Trigonal Sn5Pb4Si3 from first principles

Sn5Pb4Si3 was modelled from Sn5Ge4Si3 (P3m1; itself made from Ge by substitution) by replacing Ge by Pb.

Structure relaxed by r2SCAN in our DFT code. Relaxed separately: PBEsol (our DFT code) and the machine-learned potential PET-MAD-S 1.6.

Computing times, on virtual CPUs of a shared AMD EPYC server
Method | k-points | One run
r2SCAN (our DFT code) | 8×8×2 | 1.8 min on 1 CPU
PBEsol (our DFT code) | 8×8×2 | 89 s on 1 CPU
r2SCAN+rVV10 (our DFT code) | 8×8×2 | 95 s on 6 CPUs
SCAN+rVV10 (VASP) | 8×8×2 | not given
HSE06 (VASP) | 5×5×1 | not given
HSEsol (VASP) | 5×5×1 | not given
PET-MAD-S 1.6 | n/a | under 1 s on 1 CPU
One run is the wall time to compute the 12-atom cell from scratch, at fixed geometry with those k-points, plus any analysis of its bands, orbitals and charges, which differs between methods.

The density of states is a broadened average over interpolated bands, and can be 20% or more from the value at the Fermi level itself.

The crystal is trigonal, P3m1 (No. 156), with a = 4.510 Å, c = 22.530 Å. Its sites are Si 1b (1/3, 2/3, 0.1464), 1a (0, 0, 0.6491), 1b (1/3, 2/3, 0.8078); Pb 1b (1/3, 2/3, 0.4818), 1b (1/3, 2/3, 0.6872), 1a (0, 0, 0.8449), 1a (0, 0, 0.9782); Sn 1b (1/3, 2/3, 0.0303), 1a (0, 0, 0.1804), 1a (0, 0, 0.3074), 1b (1/3, 2/3, 0.3528), 1a (0, 0, 0.5337).

At 0 K, r2SCAN finds no imaginary vibration at the zone centre, though PET-MAD-S 1.6 finds a vibration that is very soft or unstable. In r2SCAN it is unstable against its elements.

Property | Method and value
Formation energy (eV/atom) | r2SCAN gives 0.252, PBEsol gives 0.285, PET-MAD-S 1.6 gives 0.255
Volume per atom (Å³) | r2SCAN gives 33.07, PBEsol gives 32.59, PET-MAD-S 1.6 gives 33.31
Bulk modulus (GPa) | PBEsol gives 42, PET-MAD-S 1.6 gives 42
Density of states within 0.4 eV of E_F (states/eV per atom) | r2SCAN gives 0.19, PBEsol gives 0.25
Shear modulus (GPa) | PBEsol gives 18, PET-MAD-S 1.6 gives 18
Debye temperature from elasticity (K) | PBEsol gives 176, PET-MAD-S 1.6 gives 176

It has no band gap in r2SCAN.